Relaxed structures: Li4Sr3SnGeN6

In Li4Sr3SnGeN6, every Ge atom was replaced by Si or Pb. Each began in the structure of Li4Sr3SnGeN6, and the atoms and the lattice relaxed within its symmetry.

Li4Sr3SnGeN6 (Cm), relaxed in r2SCAN (our DFT code):
{"group": "Cm", "cell": {"a": 6.167, "b": 10.398, "c": 6.418, "beta": 92.7}, "sites": [["Ge", "2a", 0.1186, 0.5, 0.3117], ["Li", "4b", 0.1239, 0.3042, 0.9007], ["Li", "4b", 0.3569, 0.1748, 0.1278], ["N", "2a", 0.2327, 0.5, 0.6118], ["N", "2a", 0.3054, 0, 0.3477], ["N", "4b", 0.2066, 0.3475, 0.1959], ["N", "4b", 0.2956, 0.1658, 0.8067], ["Sn", "2a", 0.4019, 0, 0.6825], ["Sr", "2a", 0.4805, 0.5, 0.987], ["Sr", "4b", 0.4973, 0.3134, 0.4986]]}

Li4Sr3SnGeN6 (Cm), relaxed in MS0 (VASP):
{"group": "Cm", "cell": {"a": 6.169, "b": 10.357, "c": 6.401, "beta": 92.86}, "sites": [["Ge", "2a", 0.119, 0.5, 0.3129], ["Li", "4b", 0.1207, 0.303, 0.9017], ["Li", "4b", 0.3589, 0.1747, 0.1285], ["N", "2a", 0.2343, 0.5, 0.6116], ["N", "2a", 0.3055, 0, 0.3453], ["N", "4b", 0.2044, 0.3466, 0.1951], ["N", "4b", 0.2982, 0.1682, 0.8083], ["Sn", "2a", 0.4017, 0, 0.6815], ["Sr", "2a", 0.4777, 0.5, 0.9854], ["Sr", "4b", 0.4987, 0.3128, 0.4979]]}

Li4Sr3SnGeN6 (Cm), relaxed in optB88-vdW (CP2K):
{"group": "Cm", "cell": {"a": 6.217, "b": 10.554, "c": 6.481, "beta": 92.64}, "sites": [["Ge", "2a", 0.1171, 0.5, 0.3084], ["Li", "4b", 0.1249, 0.3036, 0.8998], ["Li", "4b", 0.3554, 0.1753, 0.1292], ["N", "2a", 0.2362, 0.5, 0.6134], ["N", "2a", 0.3008, 0, 0.345], ["N", "4b", 0.2067, 0.347, 0.1952], ["N", "4b", 0.2952, 0.1658, 0.807], ["Sn", "2a", 0.4036, 0, 0.6858], ["Sr", "2a", 0.4821, 0.5, 0.988], ["Sr", "4b", 0.4979, 0.316, 0.4986]]}

Li4Sr3SnSiN6 (Cm), relaxed in PBEsol (our DFT code):
{"group": "Cm", "cell": {"a": 6.128, "b": 10.173, "c": 6.353, "beta": 92.62}, "sites": [["Li", "4b", 0.118, 0.301, 0.9091], ["Li", "4b", 0.3538, 0.1677, 0.1328], ["N", "2a", 0.2339, 0.5, 0.595], ["N", "2a", 0.3256, 0, 0.3438], ["N", "4b", 0.2055, 0.354, 0.2003], ["N", "4b", 0.2963, 0.1686, 0.8064], ["Si", "2a", 0.1231, 0.5, 0.3163], ["Sn", "2a", 0.4053, 0, 0.6818], ["Sr", "2a", 0.4651, 0.5, 0.976], ["Sr", "4b", 0.4999, 0.3105, 0.4951]]}

Li4Sr3SnSiN6 (Cm), relaxed in MS0 (VASP):
{"group": "Cm", "cell": {"a": 6.165, "b": 10.163, "c": 6.373, "beta": 92.73}, "sites": [["Li", "4b", 0.1162, 0.2983, 0.9122], ["Li", "4b", 0.3545, 0.1667, 0.1315], ["N", "2a", 0.2334, 0.5, 0.5911], ["N", "2a", 0.3266, 0, 0.3453], ["N", "4b", 0.2004, 0.3542, 0.1993], ["N", "4b", 0.3007, 0.1705, 0.8098], ["Si", "2a", 0.1208, 0.5, 0.3164], ["Sn", "2a", 0.4087, 0, 0.6842], ["Sr", "2a", 0.4592, 0.5, 0.9715], ["Sr", "4b", 0.0039, 0.1899, 0.4929]]}

Li4Sr3SnPbN6 (Cm), relaxed in PBEsol (our DFT code):
{"group": "Cm", "cell": {"a": 6.162, "b": 10.99, "c": 6.505, "beta": 93.81}, "sites": [["Li", "4b", 0.1248, 0.303, 0.8933], ["Li", "4b", 0.3608, 0.189, 0.1197], ["N", "2a", 0.2533, 0.5, 0.6288], ["N", "2a", 0.2635, 0, 0.3474], ["N", "4b", 0.2097, 0.3401, 0.1895], ["N", "4b", 0.2955, 0.1702, 0.8082], ["Pb", "2a", 0.4038, 0, 0.704], ["Sn", "2a", 0.1034, 0.5, 0.307], ["Sr", "2a", 0.4868, 0.5, 0.9967], ["Sr", "4b", 0.0037, 0.1755, 0.4974]]}

Li4Sr3SnPbN6 (Cm), relaxed in optB88-vdW (CP2K):
{"group": "Cm", "cell": {"a": 6.256, "b": 11.194, "c": 6.63, "beta": 93.9}, "sites": [["Li", "4b", 0.1216, 0.3, 0.8956], ["Li", "4b", 0.3593, 0.1901, 0.1213], ["N", "2a", 0.2582, 0.5, 0.6263], ["N", "2a", 0.2629, 0, 0.346], ["N", "4b", 0.2075, 0.3396, 0.1892], ["N", "4b", 0.2944, 0.1695, 0.8109], ["Pb", "2a", 0.4104, 0, 0.7052], ["Sn", "2a", 0.1021, 0.5, 0.3023], ["Sr", "2a", 0.4889, 0.5, 0.9937], ["Sr", "4b", 0.006, 0.1742, 0.4963]]}

Li4Sr3SnPbN6 (Cm), held on the lattice of Li4Sr3SnGeN6, relaxed in r2SCAN (our DFT code):
{"group": "Cm", "cell": {"a": 6.167, "b": 10.398, "c": 6.418, "beta": 92.7}, "sites": [["Li", "4b", 0.1443, 0.3187, 0.88], ["Li", "4b", 0.3757, 0.1943, 0.1028], ["N", "2a", 0.2332, 0.5, 0.6603], ["N", "2a", 0.249, 0, 0.3674], ["N", "4b", 0.1974, 0.3223, 0.1932], ["N", "4b", 0.2938, 0.1663, 0.8086], ["Pb", "2a", 0.0996, 0.5, 0.2978], ["Sn", "2a", 0.3924, 0, 0.6878], ["Sr", "2a", 0.0172, 0, 0.0071], ["Sr", "4b", 0.4929, 0.3154, 0.5052]]}

Li4Sr3SnPbN6 (Cm), held on the lattice of Li4Sr3SnGeN6, relaxed in PBEsol (our DFT code):
{"group": "Cm", "cell": {"a": 6.133, "b": 10.383, "c": 6.382, "beta": 92.72}, "sites": [["Li", "4b", 0.1447, 0.3194, 0.8798], ["Li", "4b", 0.3744, 0.1927, 0.1046], ["N", "2a", 0.236, 0.5, 0.6619], ["N", "2a", 0.2472, 0, 0.3637], ["N", "4b", 0.1972, 0.3213, 0.1949], ["N", "4b", 0.2921, 0.1664, 0.8084], ["Pb", "2a", 0.1021, 0.5, 0.2975], ["Sn", "2a", 0.3919, 0, 0.6867], ["Sr", "2a", 0.0184, 0, 0.0054], ["Sr", "4b", 0.4938, 0.316, 0.5046]]}
